Relaxed structures: KIO2F2

Films of KIO2F2 with (100) faces were cut to different thicknesses. Each has the bulk's composition, and bare surfaces. The in-plane lattice was held at the bulk's, and all atoms relaxed.

KIO2F2 (Pca21), relaxed in HSE06:
{"group": "Pca2_1", "cell": {"a": 8.513, "b": 6.034, "c": 8.543}, "sites": [["F", "4a", 0.0706, 0.7285, 0.8618], ["F", "4a", 0.0801, 0.8605, 0.2051], ["I", "4a", 0.0007, 0.5651, 0.2832], ["K", "4a", 0.2153, 0.0345, 0.4991], ["O", "4a", 0.0407, 0.6517, 0.4774], ["O", "4a", 0.1952, 0.3396, 0.7584]]}

KIO2F2 (Pca21), relaxed in PBEsol:
{"group": "Pca2_1", "cell": {"a": 8.256, "b": 6.046, "c": 8.312}, "sites": [["F", "4a", 0.0723, 0.7428, 0.8571], ["F", "4a", 0.0789, 0.8619, 0.2028], ["I", "4a", 0.0008, 0.4414, 0.781], ["K", "4a", 0.2068, 0.0332, 0.4997], ["O", "4a", 0.0399, 0.6427, 0.4848], ["O", "4a", 0.2066, 0.3446, 0.7596]]}

KIO2F2 (Pca21), relaxed in r2SCAN+D4:
{"group": "Pca2_1", "cell": {"a": 8.207, "b": 6.098, "c": 8.211}, "sites": [["F", "4a", 0.0677, 0.725, 0.8607], ["F", "4a", 0.0787, 0.8741, 0.2043], ["I", "4a", 0.0047, 0.5699, 0.2802], ["K", "4a", 0.2101, 0.0384, 0.4969], ["O", "4a", 0.046, 0.6531, 0.4846], ["O", "4a", 0.2011, 0.3382, 0.7583]]}

The (100) surface of KIO2F2 (Pca21), 4.1 Å film, relaxed in HSE06:
12
Lattice="6.0384 0 0 0 8.5441 0 0 0 16.4137" pbc="T T F"
F 1.016 6.246 6.944
O 4.117 2.384 7.011
K 6.01 0.342 7.264
O 2.776 8.25 7.305
F 1.462 2.573 7.733
I 2.77 6.564 7.869
I 3.268 2.292 8.545
F 4.576 6.845 8.68
O 3.262 3.978 9.108
K 0.028 4.614 9.15
O 1.921 6.656 9.403
F 5.022 1.974 9.47

The (100) surface of KIO2F2 (Pca21), 4.1 Å film, relaxed in PBEsol:
12
Lattice="6.0456 0 0 0 8.3122 0 0 0 16.4137" pbc="T T F"
O 4.126 2.345 6.924
F 1.008 6.026 7
K 6.015 0.299 7.293
O 2.783 8.086 7.355
F 1.417 2.512 7.676
I 2.783 6.375 7.945
I 3.263 2.219 8.469
F 4.629 6.668 8.738
O 3.263 3.93 9.059
K 0.031 4.455 9.12
F 5.038 1.87 9.414
O 1.919 6.501 9.49

The (100) surface of KIO2F2 (Pca21), 4.1 Å film, relaxed in r2SCAN:
12
Lattice="6.0708 0 0 0 8.3213 0 0 0 16.4137" pbc="T T F"
F 1 6.037 6.931
O 4.149 2.407 7.047
O 2.823 8.043 7.198
K 6.041 0.309 7.297
F 1.459 2.504 7.762
I 2.783 6.371 7.838
I 3.288 2.211 8.576
F 4.611 6.665 8.652
K 0.03 4.47 9.117
O 3.248 3.882 9.215
O 1.922 6.568 9.367
F 5.071 1.876 9.482

The (100) surface of KIO2F2 (Pca21), 4.1 Å film, relaxed in r2SCAN+D4:
12
Lattice="6.0679 0 0 0 8.2407 0 0 0 16.4137" pbc="T T F"
F 0.999 5.955 6.928
O 4.15 2.413 7.063
O 2.828 7.96 7.157
K 6.04 0.308 7.272
F 1.46 2.487 7.771
I 2.781 6.3 7.828
I 3.287 2.18 8.586
F 4.608 6.607 8.643
K 0.028 4.429 9.142
O 3.24 3.839 9.256
O 1.917 6.533 9.351
F 5.069 1.834 9.486

The (100) surface of KIO2F2 (Pca21), 8.3 Å film, relaxed in HSE06:
24
Lattice="6.0384 0 0 0 8.5441 0 0 0 20.5419" pbc="T T F"
O 3.974 2.209 6.643
K 6.019 0.535 6.775
F 0.974 6.027 7.239
O 2.398 8.261 7.404
F 1.479 2.745 7.598
I 2.719 6.61 7.975
I 3.303 2.322 8.266
F 4.503 7.22 8.634
O 3.589 4.023 8.686
F 5.134 1.789 9.047
K 0.119 4.379 9.565
O 2.02 6.598 9.601
O 2.02 2.326 10.941
K 0.119 0.107 10.977
F 5.134 6.061 11.495
F 4.503 2.948 11.908
O 3.589 8.295 11.856
I 3.303 6.594 12.276
I 2.719 2.338 12.567
F 1.479 7.017 12.944
O 2.398 3.989 13.138
F 0.974 1.755 13.303
K 6.019 4.807 13.767
O 3.974 6.481 13.899

The (100) surface of KIO2F2 (Pca21), 8.3 Å film, relaxed in PBEsol:
24
Lattice="6.0456 0 0 0 8.3122 0 0 0 20.5419" pbc="T T F"
O 3.993 2.169 6.653
K 6.01 0.454 6.891
F 0.955 5.868 7.289
O 2.438 8.105 7.498
F 1.431 2.662 7.619
I 2.738 6.413 8.05
I 3.291 2.256 8.286
O 3.57 3.992 8.71
F 4.576 6.972 8.691
F 5.146 1.717 9.095
K 0.098 4.268 9.529
O 2.026 6.411 9.695
O 2.026 2.255 10.847
K 0.098 0.112 11.013
F 5.146 5.873 11.447
O 3.57 8.148 11.832
F 4.576 2.816 11.851
I 3.291 6.412 12.256
I 2.738 2.257 12.492
F 1.431 6.818 12.923
O 2.438 3.949 13.043
F 0.955 1.712 13.253
K 6.01 4.61 13.651
O 3.993 6.325 13.889

The (100) surface of KIO2F2 (Pca21), 8.3 Å film, relaxed in r2SCAN:
24
Lattice="6.0708 0 0 0 8.3213 0 0 0 20.5419" pbc="T T F"
O 4.036 2.241 6.77
K 6.021 0.43 6.916
F 0.931 5.913 7.183
O 2.506 8.07 7.313
F 1.48 2.639 7.715
I 2.724 6.409 7.937
I 3.329 2.242 8.391
F 4.537 6.945 8.631
O 3.555 3.948 8.885
F 5.198 1.727 9.156
K 0.132 4.289 9.499
O 1.975 6.489 9.551
K 0.132 0.128 11.043
O 1.975 2.328 10.991
F 5.198 5.888 11.386
O 3.555 8.108 11.656
F 4.537 2.784 11.911
I 3.329 6.403 12.151
I 2.724 2.248 12.605
F 1.48 6.8 12.827
O 2.506 3.909 13.229
F 0.931 1.753 13.359
K 6.021 4.591 13.626
O 4.036 6.402 13.772

The (100) surface of KIO2F2 (Pca21), 8.3 Å film, relaxed in r2SCAN+D4:
24
Lattice="6.0679 0 0 0 8.2407 0 0 0 20.5419" pbc="T T F"
O 4.041 2.245 6.8
K 6.019 0.42 6.925
F 0.922 5.852 7.181
O 2.518 7.994 7.302
F 1.483 2.616 7.74
I 2.72 6.335 7.938
I 3.33 2.216 8.418
F 4.531 6.863 8.637
O 3.548 3.917 8.935
F 5.202 1.704 9.17
K 0.132 4.248 9.5
O 1.961 6.436 9.545
K 0.132 0.128 11.042
O 1.961 2.316 10.996
F 5.202 5.824 11.372
O 3.548 8.037 11.607
F 4.531 2.742 11.905
I 3.33 6.337 12.124
I 2.72 2.215 12.604
F 1.483 6.737 12.802
O 2.518 3.873 13.24
F 0.922 1.732 13.361
K 6.019 4.54 13.617
O 4.041 6.365 13.742

The (100) surface of KIO2F2 (Pca21), 12.4 Å film, relaxed in HSE06:
36
Lattice="6.0384 0 0 0 8.5441 0 0 0 24.6701" pbc="T T F"
K 0.247 0.833 6.503
O 4.066 2.22 6.503
F 1.111 5.945 7.295
O 2.406 8.257 7.436
F 1.648 2.842 7.525
I 2.818 6.624 7.998
I 3.465 2.349 8.157
O 3.809 4.035 8.59
F 4.568 7.313 8.676
F 5.307 1.786 8.862
O 2.146 6.581 9.637
K 0.279 4.282 9.758
K 0.222 8.486 10.615
O 2.039 2.107 10.706
F 5.214 5.982 11.604
F 4.383 3.026 11.769
O 3.956 8.31 12.022
I 3.43 6.641 12.304
I 2.608 2.369 12.366
O 2.082 4.038 12.648
F 1.655 7.298 12.901
F 0.825 1.71 13.066
O 3.999 6.379 13.964
K 5.817 4.214 14.055
K 5.759 0.01 14.912
O 3.892 2.309 15.033
F 0.731 6.058 15.808
F 1.47 3.04 15.994
O 2.229 8.307 16.08
I 2.573 6.622 16.513
I 3.221 2.352 16.672
F 4.391 7.114 17.145
O 3.632 3.985 17.235
F 4.927 1.673 17.375
K 5.791 5.105 18.167
O 1.972 6.492 18.167

The (100) surface of KIO2F2 (Pca21), 12.4 Å film, relaxed in PBEsol:
36
Lattice="6.0456 0 0 0 8.3122 0 0 0 24.6701" pbc="T T F"
O 4.123 2.235 6.603
K 0.147 0.595 6.796
F 1.126 5.821 7.41
O 2.547 8.106 7.5
F 1.582 2.726 7.586
I 2.897 6.439 8.098
I 3.436 2.294 8.246
O 3.728 4.014 8.724
F 4.732 7.065 8.723
F 5.297 1.741 9.03
K 0.282 4.18 9.738
O 2.226 6.475 9.763
O 2.069 2.012 10.669
K 0.199 8.268 10.753
F 5.226 5.794 11.608
F 4.472 2.899 11.779
O 3.921 8.143 12.081
I 3.399 6.436 12.317
I 2.647 2.28 12.353
O 2.124 3.987 12.589
F 1.574 7.055 12.891
F 0.82 1.638 13.062
K 5.846 4.112 13.917
O 3.977 6.168 14.001
K 5.763 0.024 14.933
O 3.819 2.319 14.907
F 0.749 5.897 15.64
F 1.313 2.908 15.947
O 2.318 8.17 15.946
I 2.609 6.45 16.424
I 3.148 2.283 16.572
F 4.464 6.882 17.084
O 3.499 3.95 17.17
F 4.919 1.665 17.26
K 5.898 4.751 17.874
O 1.922 6.391 18.068

The (100) surface of KIO2F2 (Pca21), 12.4 Å film, relaxed in r2SCAN:
36
Lattice="6.0708 0 0 0 8.3213 0 0 0 24.6701" pbc="T T F"
O 4.196 2.342 6.7
K 0.16 0.605 6.804
O 2.619 8.065 7.294
F 1.18 5.809 7.358
F 1.654 2.705 7.671
I 2.947 6.453 7.994
I 3.503 2.29 8.329
F 4.757 7.137 8.63
O 3.721 3.974 8.9
F 5.376 1.777 9.077
O 2.267 6.587 9.636
K 0.381 4.183 9.75
O 2.051 1.97 10.744
K 0.24 8.238 10.724
F 5.305 5.788 11.571
F 4.409 2.889 11.849
O 3.996 8.108 12.039
I 3.468 6.416 12.253
I 2.602 2.256 12.418
O 2.075 3.947 12.632
F 1.662 7.049 12.821
F 0.766 1.627 13.099
K 5.831 4.078 13.946
O 4.02 6.13 13.926
K 5.689 0.022 14.92
O 3.804 2.427 15.034
F 0.695 5.938 15.593
O 2.35 8.134 15.77
F 1.314 2.977 16.04
I 2.568 6.451 16.341
I 3.124 2.293 16.676
F 4.417 6.865 16.999
F 4.891 1.648 17.312
O 3.452 3.904 17.376
K 5.911 4.765 17.866
O 1.875 6.502 17.97

The (100) surface of KIO2F2 (Pca21), 12.4 Å film, relaxed in r2SCAN+D4:
36
Lattice="6.0679 0 0 0 8.2407 0 0 0 24.6701" pbc="T T F"
K 0.212 0.699 6.736
O 4.196 2.348 6.724
O 2.6 7.994 7.347
F 1.158 5.738 7.376
F 1.684 2.723 7.726
I 2.922 6.374 8.032
I 3.531 2.274 8.366
F 4.714 7.042 8.705
O 3.769 3.946 8.958
F 5.412 1.749 9.069
O 2.224 6.489 9.669
K 0.398 4.147 9.809
O 2.069 1.926 10.735
K 0.235 8.145 10.726
F 5.316 5.715 11.61
F 4.412 2.841 11.856
O 3.997 8.027 12.055
I 3.466 6.333 12.256
I 2.602 2.213 12.414
O 2.071 3.907 12.615
F 1.656 6.961 12.814
F 0.752 1.595 13.06
K 5.833 4.025 13.944
O 3.999 6.046 13.935
K 5.67 0.026 14.861
O 3.843 2.368 15.002
F 0.656 5.869 15.601
O 2.299 8.067 15.712
F 1.353 2.921 15.965
I 2.536 6.394 16.305
I 3.146 2.253 16.638
F 4.384 6.843 16.944
F 4.91 1.618 17.294
O 3.468 3.874 17.323
K 5.856 4.819 17.934
O 1.872 6.468 17.947
